Relaxed structures: RuPtAl2

In RuPtAl2, every Ru atom was replaced by Ni or Ir. Each began in the structure of RuPtAl2, and the atoms and the lattice relaxed within its symmetry.

RuPtAl2 (P4/mmm), relaxed in optB88-vdW (VASP):
{"group": "P4/mmm", "cell": {"a": 4.207, "c": 3.148}, "sites": [["Al", "2e", 0, 0.5, 0.5], ["Pt", "1c", 0.5, 0.5, 0], ["Ru", "1a", 0, 0, 0]]}

RuPtAl2 (P4/mmm), relaxed in optPBE-vdW (VASP):
{"group": "P4/mmm", "cell": {"a": 4.217, "c": 3.154}, "sites": [["Al", "2e", 0, 0.5, 0.5], ["Pt", "1c", 0.5, 0.5, 0], ["Ru", "1a", 0, 0, 0]]}

NiPtAl2 (P4/mmm), relaxed in PBEsol (our DFT code):
{"group": "P4/mmm", "cell": {"a": 4.075, "c": 3.166}, "sites": [["Al", "2e", 0, 0.5, 0.5], ["Ni", "1a", 0, 0, 0], ["Pt", "1c", 0.5, 0.5, 0]]}

NiPtAl2 (P4/mmm), relaxed in optB88-vdW (VASP):
{"group": "P4/mmm", "cell": {"a": 4.095, "c": 3.228}, "sites": [["Al", "2e", 0, 0.5, 0.5], ["Ni", "1a", 0, 0, 0], ["Pt", "1c", 0.5, 0.5, 0]]}

NiPtAl2 (P4/mmm), relaxed in optPBE-vdW (VASP):
{"group": "P4/mmm", "cell": {"a": 4.113, "c": 3.231}, "sites": [["Al", "2e", 0, 0.5, 0.5], ["Ni", "1a", 0, 0, 0], ["Pt", "1c", 0.5, 0.5, 0]]}

NiPtAl2 (P4/mmm), relaxed in LAK (VASP):
{"group": "P4/mmm", "cell": {"a": 4.063, "c": 3.253}, "sites": [["Al", "2e", 0, 0.5, 0.5], ["Ni", "1a", 0, 0, 0], ["Pt", "1c", 0.5, 0.5, 0]]}

NiPtAl2 (P4/mmm), relaxed in HSE06 (our DFT code):
{"group": "P4/mmm", "cell": {"a": 4.041, "c": 3.236}, "sites": [["Al", "2e", 0, 0.5, 0.5], ["Ni", "1a", 0, 0, 0], ["Pt", "1c", 0.5, 0.5, 0]]}

IrPtAl2 (P4/mmm), relaxed in r2SCAN (our DFT code):
{"group": "P4/mmm", "cell": {"a": 4.027, "c": 3.429}, "sites": [["Al", "2e", 0, 0.5, 0.5], ["Ir", "1a", 0, 0, 0], ["Pt", "1c", 0.5, 0.5, 0]]}

IrPtAl2 (P4/mmm), relaxed in PBEsol (our DFT code):
{"group": "P4/mmm", "cell": {"a": 4.017, "c": 3.428}, "sites": [["Al", "2e", 0, 0.5, 0.5], ["Ir", "1a", 0, 0, 0], ["Pt", "1c", 0.5, 0.5, 0]]}

IrPtAl2 (P4/mmm), relaxed in optB88-vdW (VASP):
{"group": "P4/mmm", "cell": {"a": 4.066, "c": 3.448}, "sites": [["Al", "2e", 0, 0.5, 0.5], ["Ir", "1a", 0, 0, 0], ["Pt", "1c", 0.5, 0.5, 0]]}

IrPtAl2 (P4/mmm), relaxed in optPBE-vdW (VASP):
{"group": "P4/mmm", "cell": {"a": 4.075, "c": 3.458}, "sites": [["Al", "2e", 0, 0.5, 0.5], ["Ir", "1a", 0, 0, 0], ["Pt", "1c", 0.5, 0.5, 0]]}

IrPtAl2 (P4/mmm), relaxed in LAK (VASP):
{"group": "P4/mmm", "cell": {"a": 4.046, "c": 3.439}, "sites": [["Al", "2e", 0, 0.5, 0.5], ["Ir", "1a", 0, 0, 0], ["Pt", "1c", 0.5, 0.5, 0]]}

IrPtAl2 (P4/mmm), relaxed in HSE06 (our DFT code):
{"group": "P4/mmm", "cell": {"a": 4.018, "c": 3.423}, "sites": [["Al", "2e", 0, 0.5, 0.5], ["Ir", "1a", 0, 0, 0], ["Pt", "1c", 0.5, 0.5, 0]]}

NiPtAl2 (P4/mmm), held on the lattice of RuPtAl2, spin-polarized, relaxed in r2SCAN (our DFT code):
{"group": "P4/mmm", "cell": {"a": 4.176, "c": 3.121}, "sites": [["Al", "2e", 0, 0.5, 0.5], ["Ni", "1a", 0, 0, 0], ["Pt", "1c", 0.5, 0.5, 0]]}

NiPtAl2 (P4/mmm), held on the lattice of RuPtAl2, spin-polarized, relaxed in PBEsol (our DFT code):
{"group": "P4/mmm", "cell": {"a": 4.167, "c": 3.117}, "sites": [["Al", "2e", 0, 0.5, 0.5], ["Ni", "1a", 0, 0, 0], ["Pt", "1c", 0.5, 0.5, 0]]}

NiPtAl2 (P4/mmm), held on the lattice of RuPtAl2, spin-polarized, relaxed in optB88-vdW (VASP):
{"group": "P4/mmm", "cell": {"a": 4.207, "c": 3.147}, "sites": [["Al", "2e", 0, 0.5, 0.5], ["Ni", "1a", 0, 0, 0], ["Pt", "1c", 0.5, 0.5, 0]]}

NiPtAl2 (P4/mmm), held on the lattice of RuPtAl2, spin-polarized, relaxed in optPBE-vdW (VASP):
{"group": "P4/mmm", "cell": {"a": 4.217, "c": 3.154}, "sites": [["Al", "2e", 0, 0.5, 0.5], ["Ni", "1a", 0, 0, 0], ["Pt", "1c", 0.5, 0.5, 0]]}

NiPtAl2 (P4/mmm), held on the lattice of RuPtAl2, spin-polarized, relaxed in LAK (VASP):
{"group": "P4/mmm", "cell": {"a": 4.204, "c": 3.14}, "sites": [["Al", "2e", 0, 0.5, 0.5], ["Ni", "1a", 0, 0, 0], ["Pt", "1c", 0.5, 0.5, 0]]}
